Tetragonal Zr2TaSb from first principles

This crystal was derived from Hf2NbSb (P4/mmm) by replacing Hf by Zr, then replacing Nb by Ta.

How was it computed?
We optimised the atoms and lattice with plane-wave r2SCAN in VASP, keeping the symmetry. We then ran the hybrid HSE06 (VASP) and RPA@r2SCAN (VASP) on the result. For comparison we relaxed it with PBEsol (Quantum ESPRESSO).

Computing times, on virtual CPUs of a shared Intel Xeon server
Method | k-points | One run
r2SCAN (VASP) | 11×11×7 | not given
r2SCAN (GPAW) | 11×11×7 | 2.6 min on 4 CPUs
PBEsol (Quantum ESPRESSO) | 11×11×7 | not given
rSCAN (VASP) | 11×11×7 | not given
HSE06 (VASP) | 10×10×6 | not given
RPA@r2SCAN (VASP) | n/a | not given
One run is the wall time to compute the 4-atom cell from scratch, at fixed geometry with those k-points, plus any analysis of its bands, orbitals and charges, which differs between methods. HSE06 (VASP) takes its exact exchange from every second k-point along each axis. The RPA's time for a cell covers about twenty starts of its program, on the primitive cell and several k-meshes, which count as one run.

The RPA's numerical error is about 5 meV per atom in a crystal with a clear gap and 15 in one without, or at times three times that, so it doesn't resolve smaller differences. The Fermi velocity is from interpolated bands, which at times puts it 10 to 20% too low. HSE06 tends to make a metal's bands too wide and its moments too large, so a GGA is often nearer to measurement. The density of states is a broadened average over interpolated bands, and can be 20% or more from the value at the Fermi level itself.

What does the calculation predict?
Formation energy (eV/atom): r2SCAN gives −0.389, PBEsol gives −0.382, RPA@r2SCAN gives −0.411
Volume per atom (Å³): r2SCAN gives 21.06, PBEsol gives 20.38
Density of states at E_F (states/eV per atom): r2SCAN gives 0.51, HSE06 gives 0.38, PBEsol gives 0.57
Mean Fermi velocity (10⁵ m/s): r2SCAN gives 4.5, HSE06 gives 5.8, PBEsol gives 4.2

It has no band gap in r2SCAN, and the states at the Fermi level are mainly Zr d and Ta d. It has none in HSE06 either.

What is known of its stability?
At 0 K, the machine-learned potential PET-OMat-S finds no imaginary vibration in a supercell of 32 atoms.

Where are the atoms?
{"space_group": "P4/mmm (No. 123)", "abc_angstrom": [3.651, 3.651, 6.32], "angles": [90, 90, 90], "sites": [["Ta", "1c", 0.5, 0.5, 0], ["Sb", "1d", 0.5, 0.5, 0.5], ["Zr", "2g", 0, 0, 0.2491]]}